Tetragonal La2As from first principles

This crystal was derived from La2Sb (I4/mmm) by replacing Sb by As.

VASP relaxed the cell in r2SCAN, with PBE PAW potentials (As, La), a 450 eV cutoff, Gaussian smearing of 0.1 eV. That geometry also served for all-electron PBEsol+SOC (Elk). A copy was also relaxed with PBEsol (VASP) and the machine-learned potential MACE-MPA-0.

Computing times, on virtual CPUs of a shared Intel Xeon server
Method | k-points | One run
r2SCAN (VASP) | 8×8×8 | not given
PBEsol (VASP) | 8×8×8 | not given
PBEsol+SOC (Elk) | 8×8×8 | 22 min on 8 CPUs
MACE-MPA-0 | n/a | under 1 s on 1 CPU
One run is the wall time to compute the 6-atom cell from scratch, at fixed geometry with those k-points, plus any analysis of its bands, orbitals and charges, which differs between methods.

The density of states is a broadened average over interpolated bands, and can be 20% or more from the value at the Fermi level itself.

Tetragonal, I4/mmm (No. 139), with a = 4.459 Å, c = 17.464 Å
As 4e (0, 0, 0.1376)
La 4e (0, 0, 0.3196), 4c (0, 1/2, 0)

Formation energy (eV/atom): r2SCAN gives −1.169, PBEsol gives −1.016, MACE-MPA-0 gives −0.994
Volume per atom (Å³): r2SCAN gives 28.94, PBEsol gives 27.57, MACE-MPA-0 gives 28.63
Bulk modulus (GPa): MACE-MPA-0 gives 57
Density of states at E_F (states/eV per atom): r2SCAN gives 1.19, PBEsol gives 1.29, PBEsol+SOC gives 1.32

It has no band gap in r2SCAN, and the states at the Fermi level are mainly La d.

At 0 K, MACE-MPA-0 finds no imaginary vibration in a supercell of 24 atoms.